Relaxed structures: Sc6InAlN8

One point defect at a time was put into Sc6InAlN8: Sc vacancy (site 4 of 6); Sc vacancy (site 5 of 6). The perfect cell has 32 atoms. Its lattice was held, and the atoms relaxed.

Sc6InAlN8 (Cm), relaxed in r2SCAN:
{"group": "Cm", "cell": {"a": 13.787, "b": 3.165, "c": 10.443, "beta": 128.31}, "sites": [["Al", "2a", 0.1221, 0.5, 0.8715], ["In", "2a", 0.3739, 0, 0.1234], ["N", "2a", 0.0658, 0, 0.6998], ["N", "2a", 0.0674, 0.5, 0.1874], ["N", "2a", 0.1793, 0, 0.0466], ["N", "2a", 0.1875, 0.5, 0.5627], ["N", "2a", 0.3026, 0.5, 0.9288], ["N", "2a", 0.3129, 0, 0.4362], ["N", "2a", 0.441, 0.5, 0.323], ["N", "2a", 0.4412, 0, 0.8137], ["Sc", "2a", 0.0015, 0.5, 0.5051], ["Sc", "2a", 0.0023, 0, 0.9979], ["Sc", "2a", 0.1264, 0, 0.3765], ["Sc", "2a", 0.249, 0, 0.753], ["Sc", "2a", 0.2499, 0.5, 0.2465], ["Sc", "2a", 0.377, 0.5, 0.6278]]}

Sc6InAlN8 (Cm), relaxed in PBEsol:
{"group": "Cm", "cell": {"a": 13.712, "b": 3.15, "c": 10.379, "beta": 128.29}, "sites": [["Al", "2a", 0.1215, 0.5, 0.8711], ["In", "2a", 0.3743, 0, 0.124], ["N", "2a", 0.0655, 0, 0.6992], ["N", "2a", 0.0681, 0.5, 0.1877], ["N", "2a", 0.179, 0, 0.0469], ["N", "2a", 0.1876, 0.5, 0.5624], ["N", "2a", 0.3029, 0.5, 0.9282], ["N", "2a", 0.3128, 0, 0.4363], ["N", "2a", 0.4403, 0, 0.8133], ["N", "2a", 0.4416, 0.5, 0.3245], ["Sc", "2a", 0.0017, 0, 0.998], ["Sc", "2a", 0.0018, 0.5, 0.5056], ["Sc", "2a", 0.1265, 0, 0.3766], ["Sc", "2a", 0.2494, 0, 0.7528], ["Sc", "2a", 0.2499, 0.5, 0.2463], ["Sc", "2a", 0.3765, 0.5, 0.6271]]}

A neutral Sc vacancy (site 4 of 6) in Sc6InAlN8 (Cm), 32-atom cell, relaxed in r2SCAN:
31
Lattice="0 -6.3309 0 6.8932 -1.5827 0.0238 0.3912 1.5827 8.1958" pbc="T T T"
Sc 6.857 -4.75 0.046
Sc 6.845 -1.581 0.045
N 2.28 -6.337 0.612
N 2.212 -3.161 0.583
Al 4.391 -3.174 1.043
Al 4.353 -6.323 1.164
N 6.53 -3.163 1.541
N 6.454 -6.333 1.553
Sc 1.904 -4.781 2.102
Sc 1.867 -1.559 2.084
N 4.057 -4.659 2.347
N 4.051 -1.681 2.32
Sc 6.101 -4.781 3.091
Sc 6.089 -1.551 3.082
N 1.491 -3.164 3.583
N 1.325 -0.006 3.569
Sc 3.657 -3.167 4.059
N 5.783 -3.173 4.619
N 5.918 -6.322 4.679
Sc 1.148 -4.774 5.115
Sc 1.134 -1.559 5.102
N 3.278 -1.689 5.645
N 3.288 -4.632 5.665
Sc 5.421 -1.555 6.149
Sc 5.434 -4.772 6.166
N 0.664 -3.163 6.675
N 0.706 -0.002 6.653
In 2.955 -0.001 7.136
In 2.932 -3.162 7.262
N 5.142 -3.131 7.822
N 5.131 -0.023 7.769

A neutral Sc vacancy (site 4 of 6) in Sc6InAlN8 (Cm), 32-atom cell, relaxed in PBEsol:
31
Lattice="0 -6.2998 0 6.8557 -1.5749 0.0268 0.3928 1.5749 8.1481" pbc="T T T"
Sc 6.829 -4.726 0.05
Sc 6.819 -1.574 0.048
N 2.255 -6.309 0.612
N 2.198 -3.143 0.588
Al 4.37 -3.154 1.038
Al 4.335 -6.296 1.151
N 6.503 -3.147 1.538
N 6.438 -6.302 1.55
Sc 1.885 -4.757 2.089
Sc 1.852 -1.551 2.074
N 4.035 -4.638 2.345
N 4.028 -1.671 2.324
Sc 6.074 -4.757 3.079
Sc 6.061 -1.544 3.071
N 1.479 -3.148 3.565
N 1.318 -0.006 3.553
Sc 3.638 -3.15 4.034
N 5.756 -3.158 4.595
N 5.885 -6.29 4.653
Sc 1.14 -4.749 5.086
Sc 1.126 -1.552 5.075
N 3.274 -4.614 5.615
N 3.266 -1.677 5.598
Sc 5.404 -4.747 6.136
Sc 5.392 -1.548 6.121
N 0.656 -3.147 6.632
N 0.693 -0.003 6.613
In 2.941 -0.002 7.082
In 2.917 -3.146 7.213
N 5.112 -0.017 7.732
N 5.123 -3.123 7.778

A neutral Sc vacancy (site 5 of 6) in Sc6InAlN8 (Cm), 32-atom cell, relaxed in r2SCAN:
31
Lattice="0 -6.3309 0 6.8932 -1.5827 0.0238 0.3912 1.5827 8.1958" pbc="T T T"
Sc 6.844 -4.746 0.082
N 2.263 -6.32 0.565
N 2.275 -3.178 0.576
Al 4.371 -6.325 1.061
Al 4.37 -3.171 1.059
N 6.492 -6.334 1.588
N 6.464 -3.159 1.567
Sc 1.862 -1.588 2.002
Sc 1.824 -4.745 2.098
N 4.041 -1.585 2.433
N 4.015 -4.746 2.486
Sc 6.2 -4.775 3.14
Sc 6.181 -1.564 3.113
N 1.493 -3.074 3.483
N 1.477 -0.095 3.47
Sc 3.59 -6.3 4.081
Sc 3.61 -3.194 4.092
N 5.669 -6.339 4.613
N 5.836 -3.159 4.642
Sc 1.099 -1.579 5.133
N 3.447 -4.739 5.584
N 3.286 -1.591 5.555
Sc 5.515 -4.78 6.185
Sc 5.495 -1.552 6.181
N 0.673 -3.075 6.768
N 0.656 -0.087 6.759
In 2.905 -3.188 7.136
In 2.893 0.031 7.119
N 5.13 -0.002 7.813
N 5.09 -3.167 7.865
Sc 7.279 -6.333 8.178

A neutral Sc vacancy (site 5 of 6) in Sc6InAlN8 (Cm), 32-atom cell, relaxed in PBEsol:
31
Lattice="0 -6.2998 0 6.8557 -1.5749 0.0268 0.3928 1.5749 8.1481" pbc="T T T"
Sc 6.814 -4.723 0.084
N 2.244 -6.288 0.569
N 2.254 -3.164 0.577
Al 4.352 -6.295 1.06
Al 4.35 -3.155 1.058
N 6.466 -6.303 1.583
N 6.439 -3.143 1.564
Sc 1.848 -1.58 1.993
Sc 1.811 -4.722 2.09
N 4.02 -1.578 2.43
N 3.996 -4.722 2.477
Sc 6.17 -4.75 3.127
Sc 6.151 -1.556 3.102
N 1.485 -3.059 3.468
N 1.469 -0.094 3.456
Sc 3.577 -6.271 4.055
Sc 3.597 -3.176 4.065
N 5.643 -6.308 4.589
N 5.806 -3.144 4.616
Sc 1.095 -1.571 5.103
N 3.426 -4.715 5.541
N 3.273 -1.583 5.512
Sc 5.484 -4.756 6.155
Sc 5.462 -1.546 6.152
N 0.663 -3.062 6.722
N 0.647 -0.085 6.713
In 2.889 -3.172 7.09
In 2.878 0.03 7.075
N 5.072 -3.151 7.814
N 5.11 -0.002 7.77
Sc 0.395 -4.726 8.107
